Relaxed structures: CoPtGeSi

Films of CoPtGeSi with (010) faces were cut to different thicknesses. Each has the bulk's composition, and bare surfaces. Indices refer to the conventional cell of the ordered crystal (Pmc21). The in-plane lattice was held at the bulk's, and all atoms relaxed.

CoPtGeSi (Pmc21), relaxed in PBEsol (GPAW):
{"group": "Pmc2_1", "cell": {"a": 3.434, "b": 6.044, "c": 5.324}, "sites": [["Co", "2a", 0, 0.0445, 0.5038], ["Ge", "2a", 0, 0.3084, 0.1778], ["Pt", "2b", 0.5, 0.4269, 0.5113], ["Si", "2b", 0.5, 0.1358, 0.8071]]}

The (010) surface of CoPtGeSi (Pmc21), 6.0 Å film, relaxed in PBEsol (GPAW):
8
Lattice="5.3247 0 0 0 3.4329 0 0 0 18.1487" pbc="T T F"
Pt 5.282 1.716 6.795
Ge 3.581 0 7.127
Si 1.685 1.716 8.346
Co 0.101 0 8.81
Co 2.763 0 9.338
Si 4.347 1.716 9.802
Ge 0.919 0 11.021
Pt 2.62 1.716 11.354

The (010) surface of CoPtGeSi (Pmc21), 12.1 Å film, relaxed in PBEsol (GPAW):
16
Lattice="5.3247 0 0 0 3.4329 0 0 0 24.1839" pbc="T T F"
Pt 5.245 1.716 6.79
Ge 3.549 0 7.129
Si 1.653 1.716 8.337
Co 0.045 0 8.798
Co 2.732 0 9.339
Si 4.326 1.716 9.89
Ge 0.987 0 10.93
Pt 2.762 1.716 11.662
Pt 0.1 1.716 12.522
Ge 3.649 0 13.254
Si 1.664 1.716 14.294
Co 0.07 0 14.845
Co 2.707 0 15.386
Si 4.316 1.716 15.847
Ge 0.886 0 17.055
Pt 2.582 1.716 17.394

The (010) surface of CoPtGeSi (Pmc21), 18.1 Å film, relaxed in PBEsol (GPAW):
24
Lattice="5.3247 0 0 0 3.4329 0 0 0 30.2191" pbc="T T F"
Pt 5.234 1.716 6.784
Ge 3.539 0 7.125
Si 1.637 1.716 8.339
Co 0.033 0 8.797
Co 2.721 0 9.33
Si 4.322 1.716 9.898
Ge 0.978 0 10.934
Pt 2.749 1.716 11.653
Pt 0.086 1.716 12.525
Ge 3.63 0 13.25
Si 1.652 1.716 14.3
Co 0.042 0 14.836
Co 2.704 0 15.383
Si 4.314 1.716 15.919
Ge 0.968 0 16.969
Pt 2.748 1.716 17.694
Pt 0.086 1.716 18.566
Ge 3.64 0 19.286
Si 1.66 1.716 20.321
Co 0.059 0 20.889
Co 2.695 0 21.422
Si 4.299 1.716 21.88
Ge 0.877 0 23.094
Pt 2.572 1.716 23.435
